Trigonal CdSiCTe from first principles

CdSiCTe was derived from CdSiCS (P3m1; itself made from AlN by substitution) by replacing S by Te.

How was it computed?
The geometry is from PBEsol (VASP, 520 eV cutoff) under symmetry constraints. Single-point runs followed with r2SCAN (VASP). Values from the machine-learned potential MACE-MPA-0 follow a separate relaxation.

Computing times, on virtual CPUs of a shared server
Method | k-points | One run
PBEsol (VASP) | 12×12×6 | 96 s on 1 CPU
r2SCAN (VASP) | 12×12×6 | 5.8 min on 1 CPU
MACE-MPA-0 | n/a | under 1 s on 1 CPU
One run is the wall time to compute the 4-atom cell from scratch, at fixed geometry with those k-points, plus any analysis of its bands, orbitals and charges, which differs between methods.

The density of states is a broadened average over interpolated bands, and can be 20% or more from the value at the Fermi level itself. The formation energy's elemental references include diamond-cubic C. The Fermi velocity is from interpolated bands, which at times puts it 10 to 20% too low.

What does the calculation predict?
Property | PBEsol | MACE-MPA-0 | r2SCAN
Formation energy (eV/atom) | 0.678 | 0.593 | n/a
Volume per atom (Å³) | 21.81 | 22.34 | n/a
Bulk modulus (GPa) | n/a | 51 | n/a
Density of states at E_F (states/eV per atom) | 0.28 | n/a | 0.22
Mean Fermi velocity (10⁵ m/s) | 3.4 | n/a | 3.1

It has no band gap in PBEsol.

What is known of its stability?
At 0 K, MACE-MPA-0 finds a vibration that is very soft or unstable. In PBEsol it is unstable against its elements.

Where are the atoms?
Trigonal, P3m1 (No. 156), with a = 3.858 Å, c = 6.767 Å
C 1a (0, 0, 0.359)
Si 1a (0, 0, 0.100)
Te 1b (1/3, 2/3, 0.880)
Cd 1b (1/3, 2/3, 0.422)